Computed properties of CrFe2 (Fmmm)

The starting structure is that of Fe (Im-3m), with 1/3 of the Fe replaced by Cr in one ordered arrangement.

The geometry is from PBEsol (VASP, 500 eV cutoff) under symmetry constraints. Single-point runs followed with r2SCAN (VASP). Values from the machine-learned potential SevenNet-l3i5 follow a separate relaxation.

Computing times, on virtual CPUs of a shared server
Method | k-points | One run
PBEsol (VASP) | 16×16×3 | 3.2 min on 6 CPUs
r2SCAN (VASP) | 16×16×3 | 13 min on 2 CPUs
SevenNet-l3i5 | n/a | under 1 s on 1 CPU
One run is the wall time to compute the 6-atom cell from scratch, at fixed geometry with those k-points, plus any analysis of its bands, orbitals and charges, which differs between methods.

The density of states is a broadened average over interpolated bands, and can be 20% or more from the value at the Fermi level itself. Bulk CrFe2 was computed with one antiparallel order, which can lower its symmetry. At its relaxed geometry under PBEsol, the parallel order ends about 20 meV per magnetic atom higher, and no other order was tried. The k-mesh alone can make changes of about 3% in the density of states, so its trend here is hardly resolved.

The crystal is orthorhombic (Fmmm). Its 6-atom cell in extended XYZ format, in Å:
6
Lattice="0.7058 -2.2994 0 2.4053 0 0 0 0 11.7746" pbc="T T T"
Cr 0 0 0
Cr 1.556 -1.15 5.887
Fe 0 0 3.928
Fe 1.556 -1.15 1.959
Fe 1.556 -1.15 9.815
Fe 0 0 7.846

At 0 K, SevenNet-l3i5 finds no imaginary vibration at the zone centre. In PBEsol it is unstable against its elements.

Formation energy (eV/atom): PBEsol gives 0.033, SevenNet-l3i5 gives −0.063
Volume per atom (Å³): PBEsol gives 10.85, SevenNet-l3i5 gives 11.15
Bulk modulus (GPa): SevenNet-l3i5 gives 121
Density of states within 0.4 eV of E_F (states/eV per atom): PBEsol gives 0.99, r2SCAN gives 0.76

It has no band gap in PBEsol, and the states at the Fermi level are mainly Fe d and Cr d. The force field MEAM disagrees on the bulk modulus, giving 185 GPa.